Relaxed structures: Li2CdSnS3Se

In Li2CdSnS3Se, a fraction x of the Li atoms was replaced by Na. Every composition used one cell of 8 atoms with 2 of these sites, and the atoms and the lattice relaxed.

Li2CdSnS3Se (Cm), relaxed in mBEEF (VASP):
{"group": "Cm", "cell": {"a": 8.148, "b": 8.1, "c": 6.997, "beta": 125.23}, "sites": [["Cd", "2a", 0.4916, 0, 0.4814], ["Li", "4b", 0.0003, 0.236, 0.9959], ["S", "2a", 0.3779, 0.5, 0.7407], ["S", "4b", 0.3643, 0.2639, 0.2298], ["Se", "2a", 0.3684, 0, 0.7601], ["Sn", "2a", 0.4896, 0.5, 0.4885]]}

Li2CdSnS3Se (Cm), relaxed in PBEsol+D3 (SIESTA):
{"group": "Cm", "cell": {"a": 8.068, "b": 7.989, "c": 6.849, "beta": 125.88}, "sites": [["Cd", "2a", 0.0068, 0.5, 0.5212], ["Li", "4b", 0.0003, 0.2369, 0.0002], ["S", "2a", 0.1216, 0, 0.252], ["S", "4b", 0.141, 0.2401, 0.7802], ["Se", "2a", 0.1221, 0.5, 0.2322], ["Sn", "2a", 0.0103, 0, 0.5118]]}

NaLiCdSnS3Se (P1), relaxed in PBEsol (our DFT code):
8
Lattice="4.0932 -4.0419 0.0333 4.0607 4.0092 -0.0348 -4.047 -0.0322 6.123" pbc="T T T"
Li 4.067 2.081 -0.006
Se 4.16 0.092 1.602
S -0.047 -0.171 1.725
Sn -1.988 -0.003 3.14
Cd 2.029 -0.017 3.168
S 2.229 -2.107 4.613
S 1.907 2.099 4.582
Na 0.032 -2.22 6.138

NaLiCdSnS3Se (P1), relaxed in r2SCAN (our DFT code):
8
Lattice="4.1224 -4.0761 0.0317 4.0939 4.0474 -0.0315 -4.0766 -0.0309 6.1262" pbc="T T T"
Na 4.109 -2.193 0.017
Li 4.1 2.099 -0.001
Se 4.208 0.089 1.608
S -0.064 -0.158 1.724
Sn -2.002 -0.005 3.144
Cd 2.044 -0.018 3.168
S 2.237 -2.142 4.613
S 1.934 2.131 4.583

NaLiCdSnS3Se (P1), relaxed in PBEsol+D3 (SIESTA):
8
Lattice="4.0876 -4.0241 0.0607 4.039 3.9751 -0.0671 -4.037 -0.0697 6.013" pbc="T T T"
Li 4.045 2.021 -0.019
Se 4.132 0.037 1.516
S -0.034 -0.204 1.672
Sn -1.984 0.002 3.08
Cd 2.023 -0.01 3.114
S 1.891 2.088 4.533
S 2.224 -2.072 4.58
Na 0.036 -2.319 6.022

Na2CdSnS3Se (Cm), relaxed in PBEsol (our DFT code):
{"group": "Cm", "cell": {"a": 8.157, "b": 8.048, "c": 7.757, "beta": 121.02}, "sites": [["Cd", "2a", 0.4953, 0, 0.4839], ["Na", "4b", 0.0012, 0.2371, 0.9976], ["S", "2a", 0.357, 0.5, 0.7031], ["S", "4b", 0.3832, 0.2611, 0.2674], ["Se", "2a", 0.3475, 0, 0.718], ["Sn", "2a", 0.4879, 0.5, 0.4871]]}

Na2CdSnS3Se (Cm), relaxed in r2SCAN (our DFT code):
{"group": "Cm", "cell": {"a": 8.22, "b": 8.121, "c": 7.757, "beta": 121.31}, "sites": [["Cd", "2a", 0.4953, 0, 0.4842], ["Na", "4b", 0.001, 0.2374, 0.9973], ["S", "2a", 0.3592, 0.5, 0.7035], ["S", "4b", 0.383, 0.263, 0.2671], ["Se", "2a", 0.3461, 0, 0.7189], ["Sn", "2a", 0.488, 0.5, 0.4869]]}
